Relaxed structures: RuCu3Al4

In RuCu3Al4, every Ru atom was replaced by Co, Ni or Ir. Each began in the structure of RuCu3Al4, and the atoms and the lattice relaxed within its symmetry.

RuCu3Al4 (Cmmm), relaxed in PBEsol (VASP):
{"group": "Cmmm", "cell": {"a": 5.803, "b": 11.833, "c": 3.019}, "sites": [["Al", "8p", 0.2498, 0.3761, 0], ["Cu", "2d", 0, 0, 0.5], ["Cu", "4j", 0, 0.2512, 0.5], ["Ru", "2c", 0, 0.5, 0.5]]}

CoCu3Al4 (Cmmm), relaxed in PBEsol (VASP):
{"group": "Cmmm", "cell": {"a": 5.951, "b": 11.657, "c": 2.87}, "sites": [["Al", "8p", 0.2391, 0.3792, 0], ["Co", "2c", 0, 0.5, 0.5], ["Cu", "2d", 0, 0, 0.5], ["Cu", "4j", 0, 0.2453, 0.5]]}

NiCu3Al4 (Cmmm), relaxed in PBEsol (VASP):
{"group": "Cmmm", "cell": {"a": 5.797, "b": 11.673, "c": 2.966}, "sites": [["Al", "8p", 0.2442, 0.3779, 0], ["Cu", "2d", 0, 0, 0.5], ["Cu", "4j", 0, 0.2473, 0.5], ["Ni", "2c", 0, 0.5, 0.5]]}

IrCu3Al4 (Cmmm), relaxed in PBEsol (VASP):
{"group": "Cmmm", "cell": {"a": 6.043, "b": 11.755, "c": 2.935}, "sites": [["Al", "8p", 0.2449, 0.1253, 0], ["Cu", "2d", 0, 0, 0.5], ["Cu", "4j", 0, 0.2523, 0.5], ["Ir", "2c", 0, 0.5, 0.5]]}
